Relaxed structures: CaMgO2

In CaMgO2, a fraction x of the Ca atoms was replaced by Zn. Every composition used one cell of 8 atoms with 2 of these sites, and the atoms and the lattice relaxed.

CaMgO2 (Pmmn), relaxed in MS-PBEl (VASP):
{"group": "Pmmn", "origin": 2, "cell": {"a": 3.182, "b": 4.664, "c": 6.47}, "sites": [["Ca", "2a", 0.25, 0.25, 0.8649], ["Mg", "2a", 0.25, 0.25, 0.3845], ["O", "2b", 0.25, 0.75, 0.3991], ["O", "2b", 0.25, 0.75, 0.8527]]}

CaZnMg2O4 (Pmm2), relaxed in r2SCAN (our DFT code):
{"group": "Pmm2", "cell": {"a": 3.073, "b": 4.424, "c": 6.208}, "sites": [["Ca", "1d", 0.5, 0.5, 0.8789], ["Mg", "1a", 0, 0, 0.6135], ["Mg", "1d", 0.5, 0.5, 0.3769], ["O", "1b", 0, 0.5, 0.1512], ["O", "1b", 0, 0.5, 0.6029], ["O", "1c", 0.5, 0, 0.376], ["O", "1c", 0.5, 0, 0.8647], ["Zn", "1a", 0, 0, 0.1358]]}

CaZnMg2O4 (Pmm2), relaxed in LDA (our DFT code):
{"group": "Pmm2", "cell": {"a": 3.036, "b": 4.364, "c": 6.116}, "sites": [["Ca", "1d", 0.5, 0.5, 0.8797], ["Mg", "1a", 0, 0, 0.6137], ["Mg", "1d", 0.5, 0.5, 0.3769], ["O", "1b", 0, 0.5, 0.1509], ["O", "1b", 0, 0.5, 0.6042], ["O", "1c", 0.5, 0, 0.3752], ["O", "1c", 0.5, 0, 0.8655], ["Zn", "1a", 0, 0, 0.1339]]}

CaZnMg2O4 (Pmm2), relaxed in MS-PBEl (VASP):
{"group": "Pmm2", "cell": {"a": 3.103, "b": 4.478, "c": 6.276}, "sites": [["Ca", "1d", 0.5, 0.5, 0.8791], ["Mg", "1a", 0, 0, 0.6127], ["Mg", "1d", 0.5, 0.5, 0.3773], ["O", "1b", 0, 0.5, 0.1525], ["O", "1b", 0, 0.5, 0.6022], ["O", "1c", 0.5, 0, 0.377], ["O", "1c", 0.5, 0, 0.8627], ["Zn", "1a", 0, 0, 0.1364]]}

CaZnMg2O4 (Pmm2), relaxed in r2SCAN+D3(BJ)-ATM (our DFT code):
{"group": "Pmm2", "cell": {"a": 3.064, "b": 4.41, "c": 6.19}, "sites": [["Ca", "1d", 0.5, 0.5, 0.8789], ["Mg", "1a", 0, 0, 0.6135], ["Mg", "1d", 0.5, 0.5, 0.377], ["O", "1b", 0, 0.5, 0.1513], ["O", "1b", 0, 0.5, 0.603], ["O", "1c", 0.5, 0, 0.3761], ["O", "1c", 0.5, 0, 0.8647], ["Zn", "1a", 0, 0, 0.1355]]}

ZnMgO2 (Pmmn), relaxed in LDA (our DFT code):
{"group": "Pmmn", "origin": 2, "cell": {"a": 2.969, "b": 4.185, "c": 5.907}, "sites": [["Mg", "2a", 0.25, 0.25, 0.3732], ["O", "2b", 0.25, 0.75, 0.3808], ["O", "2b", 0.25, 0.75, 0.8721], ["Zn", "2a", 0.25, 0.25, 0.8731]]}

ZnMgO2 (Pmmn), relaxed in MS-PBEl (VASP):
{"group": "Pmmn", "origin": 2, "cell": {"a": 3.034, "b": 4.28, "c": 6.032}, "sites": [["Mg", "2a", 0.25, 0.25, 0.3726], ["O", "2b", 0.25, 0.75, 0.3827], ["O", "2b", 0.25, 0.75, 0.8705], ["Zn", "2a", 0.25, 0.25, 0.8707]]}

ZnMgO2 (Pmmn), relaxed in r2SCAN+D3(BJ)-ATM (our DFT code):
{"group": "Pmmn", "origin": 2, "cell": {"a": 2.994, "b": 4.222, "c": 5.97}, "sites": [["Mg", "2a", 0.25, 0.25, 0.374], ["O", "2b", 0.25, 0.75, 0.3809], ["O", "2b", 0.25, 0.75, 0.8708], ["Zn", "2a", 0.25, 0.25, 0.8736]]}
